Relaxed structures: Mo4S5Se3

The amount of Fe in Mo4S5Se3 was varied, by putting it in place of one Mo atom (site 3 of 4) in cells of 36 and 12 atoms. In each cell the atoms and the lattice relaxed.

Fe substituting for Mo (site 3 of 4) in Mo4S5Se3 (P3m1), 8.33% Fe, spin-polarized, relaxed in rev-vdW-DF2 (VASP):
{"group": "P31m", "cell": {"a": 5.562, "c": 25.073}, "sites": [["Fe", "1a", 0, 0, 0.6217], ["Mo", "1a", 0, 0, 0.1289], ["Mo", "2b", "1/3", "2/3", 0.1289], ["Mo", "2b", "1/3", "2/3", 0.6217], ["Mo", "3c", 0, 0.3333, 0.8749], ["Mo", "3c", 0, 0.3335, 0.3714], ["S", "1a", 0, 0, 0.31], ["S", "1a", 0, 0, 0.8131], ["S", "1a", 0, 0, 0.937], ["S", "2b", "1/3", "2/3", 0.31], ["S", "2b", "1/3", "2/3", 0.8128], ["S", "2b", "1/3", "2/3", 0.937], ["S", "3c", 0, 0.3174, 0.5631], ["S", "3c", 0, 0.3333, 0.1904], ["Se", "1a", 0, 0, 0.4399], ["Se", "2b", "1/3", "2/3", 0.4402], ["Se", "3c", 0, 0.3199, 0.6892], ["Se", "3c", 0, 0.3333, 0.0603]]}

Fe substituting for Mo (site 3 of 4) in Mo4S5Se3 (P3m1), 25% Fe, spin-polarized, relaxed in rev-vdW-DF2 (VASP):
12
Lattice="1.6048 2.7796 0 -3.2096 0 0 0 0 24.7516" pbc="T T T"
S 0 0 1.609
Mo -1.605 0.927 3.164
S 0 0 4.721
Se -1.605 0.927 7.857
Fe 0 0 9.414
S -1.605 0.927 10.696
Se 0 0 13.749
Mo -1.605 0.927 15.473
S 0 0 17.012
S -1.605 0.927 20.004
Mo 0 0 21.545
Se -1.605 0.927 23.266
